Relaxed structures: LaCu2Si2

The amount of Pd in LaCu2Si2 was varied, by putting it in place of one Cu atom in cells of 25 and 10 atoms. In each cell the atoms and the lattice relaxed.

Pd substituting for Cu in LaCu2Si2 (I4/mmm), 25% Pd, relaxed in r2SCAN (VASP):
10
Lattice="-2.0885 -2.0885 -4.9717 2.0885 2.0885 -4.9717 4.1863 -4.1863 0" pbc="T T T"
Si 2.099 -2.115 -8.726
Si 4.164 -4.18 -6.189
La 2.101 -2.101 -4.972
Si 4.18 -4.164 -3.754
Cu 2.095 -4.184 -2.486
Pd 0.002 -2.091 -2.486
Cu 4.184 -2.095 -2.486
Cu 2.091 -0.002 -2.486
Si 2.115 -2.099 -1.217
La 4.179 -4.179 0

Pd substituting for Cu in LaCu2Si2 (I4/mmm), 25% Pd, relaxed in PBE (GPAW):
10
Lattice="-2.0975 -2.0975 -5.0115 2.0975 2.0975 -5.0115 4.2035 -4.2035 0" pbc="T T T"
Si 2.107 -2.121 -8.804
Si 4.184 -4.198 -6.23
La 2.108 -2.108 -5.012
Si 4.198 -4.184 -3.793
Cu 2.104 -4.201 -2.506
Pd 0.002 -2.1 -2.506
Cu 4.201 -2.104 -2.506
Cu 2.1 -0.002 -2.506
Si 2.121 -2.107 -1.219
La 4.197 -4.197 0

Pd substituting for Cu in LaCu2Si2 (I4/mmm), 25% Pd, relaxed in PBEsol (VASP):
10
Lattice="-2.0687 -2.0687 -4.9482 2.0687 2.0687 -4.9482 4.1414 -4.1414 0" pbc="T T T"
Si 2.076 -2.093 -8.684
Si 4.119 -4.136 -6.16
La 2.076 -2.076 -4.948
Si 4.136 -4.119 -3.736
Cu 2.072 -4.14 -2.474
Pd 0.001 -2.07 -2.474
Cu 4.14 -2.072 -2.474
Cu 2.07 -0.001 -2.474
Si 2.093 -2.076 -1.212
La 4.136 -4.136 0
